Relaxed structures: HgZn2S3

Films of HgZn2S3 with (11-20) faces were cut to different thicknesses. Each has the bulk's composition, and bare surfaces. Indices refer to the conventional cell of the ordered crystal (P3m1). The in-plane lattice was held at the bulk's, and all atoms relaxed.

HgZn2S3 (P3m1), relaxed in HSE06 (our DFT code):
{"group": "P3m1", "cell": {"a": 3.94, "c": 9.751}, "sites": [["Hg", "1a", 0, 0, 0.9928], ["S", "1a", 0, 0, 0.7342], ["S", "1b", "1/3", "2/3", 0.1035], ["S", "1c", "2/3", "1/3", 0.4182], ["Zn", "1b", "1/3", "2/3", 0.3428], ["Zn", "1c", "2/3", "1/3", 0.6586]]}

HgZn2S3 (P3m1), relaxed in r2SCAN (our DFT code):
{"group": "P3m1", "cell": {"a": 3.912, "c": 9.752}, "sites": [["Hg", "1a", 0, 0, 0.9907], ["S", "1a", 0, 0, 0.7326], ["S", "1b", "1/3", "2/3", 0.1065], ["S", "1c", "2/3", "1/3", 0.4189], ["Zn", "1b", "1/3", "2/3", 0.3437], ["Zn", "1c", "2/3", "1/3", 0.6576]]}

HgZn2S3 (P3m1), relaxed in LDA (SIESTA):
{"group": "P3m1", "cell": {"a": 3.866, "c": 9.631}, "sites": [["Hg", "1a", 0, 0, 0.9912], ["S", "1a", 0, 0, 0.7331], ["S", "1b", "1/3", "2/3", 0.1055], ["S", "1c", "2/3", "1/3", 0.4183], ["Zn", "1b", "1/3", "2/3", 0.3441], ["Zn", "1c", "2/3", "1/3", 0.6578]]}

The (11-20) surface of HgZn2S3 (P3m1), 3.9 Å film, relaxed in HSE06 (our DFT code):
12
Lattice="9.7508 0 0 0 6.824 0 0 0 14.9447" pbc="T T F"
S 8.661 1.289 6.178
S 2.435 3.624 6.427
S 5.591 5.815 6.461
Zn 6.598 0.944 7.085
Hg 0.082 3.273 7.124
Zn 3.448 5.527 7.18
Zn 3.448 2.115 7.765
Hg 0.082 6.684 7.821
Zn 6.598 4.356 7.86
S 2.435 0.212 8.518
S 5.591 2.403 8.484
S 8.661 4.701 8.767

The (11-20) surface of HgZn2S3 (P3m1), 3.9 Å film, relaxed in PBEsol (our DFT code):
12
Lattice="9.6667 0 0 0 6.736 0 0 0 14.9447" pbc="T T F"
S 8.568 1.279 6.16
S 2.422 3.576 6.422
S 5.544 5.734 6.451
Zn 6.541 0.929 7.095
Hg 0.081 3.238 7.144
Zn 3.427 5.452 7.193
Zn 3.427 2.084 7.752
Hg 0.081 6.606 7.8
Zn 6.541 4.297 7.85
S 2.422 0.208 8.523
S 5.544 2.366 8.494
S 8.568 4.647 8.785

The (11-20) surface of HgZn2S3 (P3m1), 3.9 Å film, relaxed in r2SCAN (our DFT code):
12
Lattice="9.7524 0 0 0 6.7762 0 0 0 14.9447" pbc="T T F"
S 8.636 1.286 6.156
S 2.446 3.6 6.434
S 5.592 5.768 6.467
Zn 6.601 0.932 7.086
Hg 0.084 3.258 7.142
Zn 3.461 5.485 7.189
Zn 3.461 2.097 7.755
Hg 0.084 6.646 7.803
Zn 6.601 4.32 7.859
S 2.446 0.212 8.511
S 5.592 2.379 8.478
S 8.636 4.674 8.789

The (11-20) surface of HgZn2S3 (P3m1), 3.9 Å film, relaxed in LDA (SIESTA):
12
Lattice="9.6308 0 0 0 6.6957 0 0 0 14.9447" pbc="T T F"
S 8.535 1.275 6.137
S 2.402 3.569 6.399
S 5.527 5.69 6.412
Zn 6.522 0.911 7.122
Hg 0.077 3.213 7.173
Zn 3.422 5.43 7.216
Zn 3.422 2.082 7.729
Zn 6.522 4.258 7.823
Hg 0.077 6.561 7.772
S 2.402 0.221 8.545
S 5.527 2.342 8.533
S 8.535 4.623 8.807

The (11-20) surface of HgZn2S3 (P3m1), 5.8 Å film, relaxed in HSE06 (our DFT code):
18
Lattice="9.7508 0 0 0 6.824 0 0 0 16.8894" pbc="T T F"
S 8.718 1.099 6.187
S 2.606 3.522 6.439
S 5.633 5.759 6.464
Hg 0.211 3.143 6.683
Zn 6.553 0.973 6.865
Zn 3.425 5.59 6.931
Hg 9.498 0.135 8.445
S 2.402 0.195 8.445
Zn 3.256 2.439 8.445
S 5.635 2.4 8.445
S 8.726 4.563 8.445
Zn 6.386 4.691 8.445
Zn 6.553 0.973 10.024
Zn 3.425 5.59 9.958
Hg 0.211 3.143 10.207
S 5.633 5.759 10.425
S 2.606 3.522 10.451
S 8.718 1.099 10.703

The (11-20) surface of HgZn2S3 (P3m1), 5.8 Å film, relaxed in PBEsol (our DFT code):
18
Lattice="9.6667 0 0 0 6.736 0 0 0 16.8894" pbc="T T F"
S 8.632 1.076 6.176
S 2.604 3.47 6.447
S 5.586 5.675 6.472
Hg 0.219 3.098 6.73
Zn 6.509 0.949 6.912
Zn 3.405 5.511 6.986
S 2.368 0.21 8.445
Hg 9.396 0.17 8.445
Zn 3.228 2.418 8.445
S 5.581 2.378 8.445
S 8.627 4.514 8.445
Zn 6.311 4.639 8.445
Zn 3.405 5.511 9.903
Zn 6.509 0.949 9.977
Hg 0.219 3.098 10.159
S 2.604 3.47 10.442
S 5.586 5.675 10.417
S 8.632 1.076 10.713

The (11-20) surface of HgZn2S3 (P3m1), 5.8 Å film, relaxed in r2SCAN (our DFT code):
18
Lattice="9.7524 0 0 0 6.7762 0 0 0 16.8894" pbc="T T F"
S 8.693 1.087 6.166
S 2.631 3.502 6.447
S 5.629 5.721 6.474
Hg 0.236 3.103 6.692
Zn 6.557 0.963 6.889
Zn 3.437 5.555 6.966
Hg 9.465 0.148 8.445
S 2.396 0.206 8.445
Zn 3.266 2.425 8.445
S 5.632 2.387 8.445
S 8.702 4.519 8.445
Zn 6.381 4.661 8.445
Zn 3.437 5.555 9.924
Zn 6.557 0.963 10
Hg 0.236 3.103 10.197
S 2.631 3.502 10.442
S 5.629 5.721 10.415
S 8.693 1.087 10.724

The (11-20) surface of HgZn2S3 (P3m1), 5.8 Å film, relaxed in LDA (SIESTA):
18
Lattice="9.6308 0 0 0 6.6957 0 0 0 16.8894" pbc="T T F"
S 8.626 1.069 6.161
S 2.607 3.415 6.438
S 5.579 5.615 6.456
Hg 0.209 3.123 6.785
Zn 6.495 0.939 6.91
Zn 3.395 5.469 6.991
S 2.326 0.192 8.445
Hg 9.327 0.247 8.445
Zn 3.21 2.38 8.445
S 5.557 2.353 8.445
S 8.582 4.527 8.445
Zn 6.261 4.606 8.445
Zn 3.395 5.469 9.898
Zn 6.495 0.939 9.98
Hg 0.209 3.123 10.104
S 5.579 5.615 10.434
S 2.607 3.415 10.452
S 8.626 1.069 10.728

The (11-20) surface of HgZn2S3 (P3m1), 7.8 Å film, relaxed in HSE06 (our DFT code):
24
Lattice="9.7508 0 0 0 6.824 0 0 0 18.8341" pbc="T T F"
S 8.671 1.174 6.07
S 2.593 3.501 6.429
S 5.658 5.746 6.457
Hg 0.191 3.158 6.783
Zn 6.577 0.949 6.957
Zn 3.481 5.515 7.033
Hg 9.666 0.04 8.074
Zn 3.266 2.371 8.345
Zn 6.424 4.613 8.332
S 2.465 0.129 8.497
S 5.634 2.36 8.504
S 8.753 4.564 8.506
S 8.753 1.152 10.328
S 2.465 3.541 10.337
S 5.634 5.772 10.331
Zn 6.424 1.201 10.503
Zn 3.266 5.783 10.489
Hg 9.666 3.452 10.761
Zn 3.481 2.103 11.801
Zn 6.577 4.361 11.877
Hg 0.191 6.57 12.052
S 2.593 0.089 12.405
S 5.658 2.334 12.377
S 8.671 4.586 12.764

The (11-20) surface of HgZn2S3 (P3m1), 7.8 Å film, relaxed in PBEsol (our DFT code):
24
Lattice="9.6667 0 0 0 6.736 0 0 0 18.8341" pbc="T T F"
S 8.575 1.157 6.068
S 2.592 3.449 6.453
S 5.613 5.663 6.48
Hg 0.206 3.1 6.833
Zn 6.529 0.927 7.008
Zn 3.465 5.434 7.096
Hg 9.573 0.065 8.084
Zn 3.238 2.348 8.368
Zn 6.359 4.558 8.352
S 2.44 0.136 8.515
S 5.581 2.334 8.52
S 8.663 4.508 8.522
S 8.663 1.14 10.312
S 2.44 3.504 10.319
S 5.581 5.702 10.314
Zn 6.359 1.19 10.482
Zn 3.238 5.716 10.466
Hg 9.573 3.433 10.75
Zn 3.465 2.066 11.738
Zn 6.529 4.295 11.827
Hg 0.206 6.468 12.001
S 2.592 0.081 12.381
S 5.613 2.295 12.354
S 8.575 4.525 12.766

The (11-20) surface of HgZn2S3 (P3m1), 7.8 Å film, relaxed in r2SCAN (our DFT code):
24
Lattice="9.7524 0 0 0 6.7762 0 0 0 18.8341" pbc="T T F"
S 8.639 1.177 6.049
S 2.614 3.478 6.446
S 5.66 5.705 6.476
Hg 0.211 3.128 6.809
Zn 6.581 0.94 6.983
Zn 3.5 5.473 7.07
Hg 9.664 0.037 8.041
Zn 6.421 4.582 8.345
Zn 3.271 2.358 8.359
S 2.468 0.133 8.503
S 5.628 2.345 8.509
S 8.733 4.526 8.527
S 8.733 1.138 10.307
S 2.468 3.521 10.331
S 5.628 5.733 10.325
Zn 6.421 1.194 10.489
Zn 3.271 5.746 10.475
Hg 9.664 3.425 10.794
Zn 3.5 2.085 11.764
Zn 6.581 4.328 11.851
Hg 0.211 6.516 12.025
S 2.614 0.09 12.388
S 5.66 2.317 12.358
S 8.639 4.565 12.785

The (11-20) surface of HgZn2S3 (P3m1), 7.8 Å film, relaxed in LDA (SIESTA):
24
Lattice="9.6308 0 0 0 6.6957 0 0 0 18.8341" pbc="T T F"
S 8.55 1.188 6.044
S 2.569 3.405 6.445
S 5.611 5.605 6.453
Zn 6.517 0.911 7.027
Hg 0.187 3.112 6.962
Zn 3.472 5.376 7.125
Hg 9.547 0.082 8.025
Zn 6.324 4.527 8.342
Zn 3.224 2.318 8.353
S 2.42 0.118 8.532
S 5.555 2.314 8.541
S 8.624 4.522 8.602
S 8.624 1.174 10.232
S 2.42 3.466 10.302
S 5.555 5.661 10.293
Zn 6.324 1.179 10.492
Zn 3.224 5.666 10.481
Hg 9.547 3.43 10.809
Zn 3.472 2.029 11.709
Zn 6.517 4.259 11.808
Hg 0.187 6.46 11.872
S 2.569 0.058 12.389
S 5.611 2.257 12.381
S 8.55 4.536 12.791

The (11-20) surface of HgZn2S3 (P3m1), 9.7 Å film, relaxed in HSE06 (our DFT code):
30
Lattice="9.7508 0 0 0 6.824 0 0 0 20.7789" pbc="T T F"
S 8.684 1.09 6.058
S 2.65 3.484 6.452
S 5.656 5.737 6.485
Hg 0.271 3.041 6.617
Zn 6.582 0.943 6.932
Zn 3.475 5.531 7.028
Hg 9.615 0.06 8.194
S 8.747 4.529 8.299
Zn 3.287 2.377 8.418
Zn 6.411 4.627 8.399
S 2.45 0.144 8.48
S 5.652 2.358 8.481
S 8.764 1.13 10.389
Zn 6.425 1.178 10.389
S 2.547 3.516 10.389
Hg 9.734 3.506 10.389
S 5.639 5.745 10.389
Zn 3.256 5.795 10.389
S 2.45 0.144 12.299
S 5.652 2.358 12.298
Zn 3.287 2.377 12.361
Zn 6.411 4.627 12.379
S 8.747 4.529 12.48
Hg 9.615 0.06 12.584
Zn 6.582 0.943 13.847
Zn 3.475 5.531 13.751
Hg 0.271 3.041 14.162
S 2.65 3.484 14.327
S 5.656 5.737 14.294
S 8.684 1.09 14.721

The (11-20) surface of HgZn2S3 (P3m1), 9.7 Å film, relaxed in PBEsol (our DFT code):
30
Lattice="9.6667 0 0 0 6.736 0 0 0 20.7789" pbc="T T F"
S 8.587 1.068 6.064
S 2.649 3.433 6.49
S 5.608 5.652 6.521
Hg 0.283 2.98 6.683
Zn 6.536 0.918 6.999
Zn 3.456 5.451 7.109
Hg 9.521 0.079 8.206
S 8.653 4.471 8.315
Zn 3.264 2.351 8.444
Zn 6.344 4.571 8.429
S 2.421 0.153 8.511
S 5.602 2.331 8.51
S 8.68 1.124 10.389
Zn 6.368 1.164 10.389
Hg 0 3.485 10.389
S 2.538 3.476 10.389
Zn 3.229 5.728 10.389
S 5.586 5.675 10.389
S 2.421 0.153 12.267
S 5.602 2.331 12.269
Zn 3.264 2.351 12.335
Zn 6.344 4.571 12.35
S 8.653 4.471 12.464
Hg 9.521 0.079 12.573
Zn 3.456 5.451 13.67
Zn 6.536 0.918 13.78
Hg 0.283 2.98 14.096
S 2.649 3.433 14.289
S 5.608 5.652 14.258
S 8.587 1.068 14.715

The (11-20) surface of HgZn2S3 (P3m1), 9.7 Å film, relaxed in r2SCAN (our DFT code):
30
Lattice="9.7524 0 0 0 6.7762 0 0 0 20.7789" pbc="T T F"
S 8.648 1.074 6.041
S 2.679 3.467 6.477
S 5.65 5.699 6.511
Hg 0.313 2.966 6.614
Zn 6.583 0.936 6.967
Zn 3.487 5.501 7.078
Hg 9.592 0.059 8.199
S 8.726 4.476 8.284
Zn 3.298 2.365 8.437
Zn 6.409 4.597 8.416
S 2.447 0.155 8.497
S 5.649 2.344 8.497
S 8.749 1.134 10.389
Zn 6.427 1.172 10.389
S 2.564 3.503 10.389
Hg 9.75 3.528 10.389
S 5.637 5.71 10.389
Zn 3.265 5.768 10.389
S 2.447 0.155 12.282
S 5.649 2.344 12.282
Zn 3.298 2.365 12.342
Zn 6.409 4.597 12.363
S 8.726 4.476 12.495
Hg 9.592 0.059 12.58
Zn 3.487 5.501 13.701
Zn 6.583 0.936 13.811
Hg 0.313 2.966 14.165
S 2.679 3.467 14.302
S 5.65 5.699 14.268
S 8.648 1.074 14.738

The (11-20) surface of HgZn2S3 (P3m1), 9.7 Å film, relaxed in LDA (SIESTA):
30
Lattice="9.6308 0 0 0 6.6957 0 0 0 20.7789" pbc="T T F"
S 8.58 1.064 6.049
S 2.641 3.375 6.489
S 5.601 5.588 6.507
Hg 0.257 2.997 6.801
Zn 6.531 0.896 7.004
Zn 3.454 5.391 7.136
Hg 9.479 0.137 8.201
S 8.609 4.488 8.346
Zn 3.26 2.317 8.443
Zn 6.298 4.54 8.44
S 2.396 0.14 8.519
S 5.585 2.307 8.515
S 8.656 1.134 10.389
Zn 6.341 1.165 10.389
S 2.536 3.44 10.389
Hg 0.017 3.486 10.389
S 5.552 5.644 10.389
Zn 3.203 5.694 10.389
S 2.396 0.14 12.26
Zn 3.26 2.317 12.335
S 5.585 2.307 12.264
Zn 6.298 4.54 12.339
S 8.609 4.488 12.432
Hg 9.479 0.137 12.578
Zn 3.454 5.391 13.643
Zn 6.531 0.896 13.774
Hg 0.257 2.997 13.978
S 2.641 3.375 14.29
S 5.601 5.588 14.271
S 8.58 1.064 14.73
